V2MoB6 (R-3m)

This crystal was derived from VB2 (P6/mmm) by replacing 33.3% of the V by Mo in an ordered pattern.

How was it computed?
We optimised the atoms and lattice with plane-wave PBEsol in VASP, keeping the symmetry. For comparison we relaxed it with the machine-learned potential PET-OMAD-S.

Computing times, on virtual CPUs of a shared server
Method | k-points | One run
PBEsol (VASP) | 8×8×8 | 65 s on 1 CPU
r2SCAN (VASP) | 8×8×8 | 3 min on 1 CPU
PET-OMAD-S | n/a | under 1 s on 1 CPU
One run is the wall time to compute the 9-atom cell from scratch, at fixed geometry with those k-points, plus any analysis of its bands, orbitals and charges, which differs between methods.

The thermal expansion is from quasi-harmonic theory to first order, for the perfect crystal. Against 85 measured crystals, PBEsol's mean coefficient was typically 8% off in insulators and 12% in metals, mostly too low, and one time in ten a quarter off or more. The phonons were computed in supercells, with k-meshes of their own and a smearing of 0.3 eV. The learned potential's expansion is only a rough guide: typically 10% off PBEsol's, and at times a third or more. A metal's electrons add a small part, which the learned potential leaves out. The heat capacity is that of harmonic phonons and any free electrons at the static lattice, with the work of expansion. Against 97 measured crystals, PBEsol's heat capacity was typically 1.5% off, and one time in ten 5% or more.

Where are the atoms?
The crystal is trigonal (R-3m). Its primitive cell in POSCAR format:
V2MoB6
1.0
-1.5072 -2.6105 3.0592
3.0143 0 3.0592
-1.5072 2.6105 3.0592
B Mo V
6 1 2
Direct
0.831 0.169 0.5
0.169 0.5 0.831
0.5 0.831 0.169
0.831 0.5 0.169
0.169 0.831 0.5
0.5 0.169 0.831
0 0 0
0.3327 0.3327 0.3327
0.6673 0.6673 0.6673

What does the calculation predict?
Property | PBEsol | PET-OMAD-S
Formation energy (eV/atom) | −0.640 | −0.633
Volume per atom (Å³) | 8.02 | 8.00
Mean linear thermal expansion coefficient at 300 K (10⁻⁶/K) | 6.35 | 4.65
Heat capacity at constant pressure at 300 K (J/(K·mol of atoms)) | 16.1 | 16.0

It has no band gap in PBEsol, and the states at the Fermi level are mainly V d and Mo d.

What is known of its stability?
At 0 K, PBEsol finds no imaginary vibration at the zone centre.